Relaxed structures: SrV3O8

Films of SrV3O8 with (100) faces were cut to different thicknesses. Each has the bulk's composition, and bare surfaces. Indices refer to the conventional cell of the ordered crystal (C2/m). The in-plane lattice was held at the bulk's, and all atoms relaxed.

SrV3O8 (C2/m), spin-polarized, relaxed in PBEsol:
{"group": "C2/m", "cell": {"a": 8.593, "b": 5.568, "c": 7.035, "beta": 91.47}, "sites": [["O", "4i", 0.2043, 0.5, 0.0641], ["O", "4i", 0.2155, 0, 0.556], ["O", "8j", 0.0268, 0.2359, 0.3086], ["Sr", "2a", 0, 0, 0], ["V", "2c", 0, 0, 0.5], ["V", "4i", 0.1366, 0.5, 0.2814]]}

The (100) surface of SrV3O8 (C2/m), 4.3 Å film, spin-polarized, relaxed in r2SCAN:
12
Lattice="7.1334 0 0 0 5.5475 0 0 0 16.7028" pbc="T T F"
O 2.269 2.774 7.329
O 1.078 0 7.374
O 4.402 1.177 7.434
O 4.402 4.37 7.434
V 2.612 0 7.86
Sr 0.112 2.774 8.351
V 3.679 2.774 8.351
V 4.746 0 8.843
O 6.28 0 9.329
O 2.956 1.177 9.269
O 2.956 4.37 9.269
O 5.089 2.774 9.374

The (100) surface of SrV3O8 (C2/m), 4.3 Å film, spin-polarized, relaxed in PBEsol:
12
Lattice="7.0355 0 0 0 5.5676 0 0 0 16.7028" pbc="T T F"
O 1.044 0 7.344
O 2.227 2.784 7.316
O 4.354 1.175 7.441
O 4.354 4.392 7.441
V 2.575 0 7.85
Sr 0.111 2.784 8.351
V 3.628 2.784 8.351
V 4.682 0 8.853
O 2.903 1.175 9.262
O 2.903 4.392 9.262
O 6.213 0 9.358
O 5.03 2.784 9.386

The (100) surface of SrV3O8 (C2/m), 8.6 Å film, spin-polarized, relaxed in r2SCAN:
24
Lattice="7.1334 0 0 0 5.5475 0 0 0 20.9973" pbc="T T F"
O 4.743 2.774 6.431
O 0.348 0 7.128
V 1.973 0 7.08
O 2.638 1.525 7.546
O 2.638 4.023 7.546
V 4.065 2.774 7.853
Sr 0.421 2.774 8.579
O 5.116 1.484 8.68
O 5.116 4.064 8.68
V 5.47 0 9.574
O 7.107 0 9.927
O 2.728 2.774 9.948
O 4.742 0 11.049
O 0.363 2.774 11.071
V 2 2.774 11.423
O 2.354 1.29 12.317
O 2.354 4.258 12.317
Sr 7.049 0 12.418
V 3.405 0 13.145
O 4.832 1.249 13.451
O 4.832 4.298 13.451
V 5.497 2.774 13.917
O 7.122 2.774 13.87
O 2.727 0 14.566

The (100) surface of SrV3O8 (C2/m), 8.6 Å film, spin-polarized, relaxed in PBEsol:
24
Lattice="7.0355 0 0 0 5.5676 0 0 0 20.9973" pbc="T T F"
O 4.6 2.784 6.467
O 0.243 0 7.116
V 1.866 0 7.124
O 2.515 1.528 7.581
O 2.515 4.039 7.581
V 3.945 2.784 7.905
Sr 0.38 2.784 8.617
O 5.011 1.486 8.706
O 5.011 4.082 8.706
V 5.388 0 9.578
O 7.033 0 9.91
O 2.682 2.784 9.923
O 4.686 0 11.074
O 0.334 2.784 11.087
V 1.98 2.784 11.419
O 2.357 1.298 12.291
O 2.357 4.269 12.291
Sr 6.987 0 12.38
V 3.423 0 13.092
O 4.853 1.256 13.416
O 4.853 4.312 13.416
O 0.089 2.784 13.881
V 5.502 2.784 13.873
O 2.768 0 14.531

The (100) surface of SrV3O8 (C2/m), 12.9 Å film, spin-polarized, relaxed in r2SCAN:
36
Lattice="7.1334 0 0 0 5.5475 0 0 0 25.2919" pbc="T T F"
O 4.69 2.774 6.339
V 1.926 0 7.148
O 0.32 0 7.428
O 2.633 1.524 7.524
O 2.633 4.024 7.524
V 4.064 2.774 7.782
O 5.138 1.487 8.583
O 5.138 4.061 8.583
Sr 0.409 2.774 8.693
V 5.315 0 9.521
O 2.759 2.774 9.949
O 6.828 0 10.173
O 4.188 0 10.756
O 0.438 2.774 11.161
V 2.081 2.774 11.458
O 2.442 1.302 12.366
O 2.442 4.246 12.366
Sr 0.224 0 12.646
V 3.791 0 12.646
O 5.14 1.302 12.925
O 5.14 4.246 12.925
V 5.501 2.774 13.834
O 0.011 2.774 14.131
O 3.395 0 14.536
O 0.755 0 15.118
O 4.823 2.774 15.342
V 2.267 0 15.771
Sr 0.04 2.774 16.599
O 2.445 1.487 16.709
O 2.445 4.061 16.709
V 3.518 2.774 17.51
O 4.949 1.524 17.768
O 4.949 4.024 17.768
O 0.128 0 17.864
V 5.656 0 18.143
O 2.892 2.774 18.953

The (100) surface of SrV3O8 (C2/m), 12.9 Å film, spin-polarized, relaxed in PBEsol:
36
Lattice="7.0355 0 0 0 5.5676 0 0 0 25.2919" pbc="T T F"
O 4.666 2.784 6.372
V 1.895 0 7.173
O 0.291 0 7.456
O 2.591 1.529 7.537
O 2.591 4.039 7.537
V 4.015 2.784 7.812
O 5.09 1.494 8.625
O 5.09 4.074 8.625
Sr 0.42 2.784 8.691
V 5.285 0 9.533
O 2.73 2.784 9.938
O 6.8 0 10.19
O 4.167 0 10.795
O 0.41 2.784 11.152
V 2.052 2.784 11.449
O 2.421 1.307 12.352
O 2.421 4.261 12.352
Sr 0.221 0 12.646
V 3.739 0 12.646
O 5.057 1.307 12.94
O 5.057 4.261 12.94
V 5.426 2.784 13.843
O 0.033 2.784 14.14
O 3.312 0 14.497
O 0.678 0 15.102
O 4.748 2.784 15.354
V 2.193 0 15.759
Sr 0.023 2.784 16.601
O 2.388 1.494 16.667
O 2.388 4.074 16.667
V 3.463 2.784 17.48
O 0.151 0 17.836
O 4.887 1.529 17.755
O 4.887 4.039 17.755
V 5.583 0 18.118
O 2.812 2.784 18.92
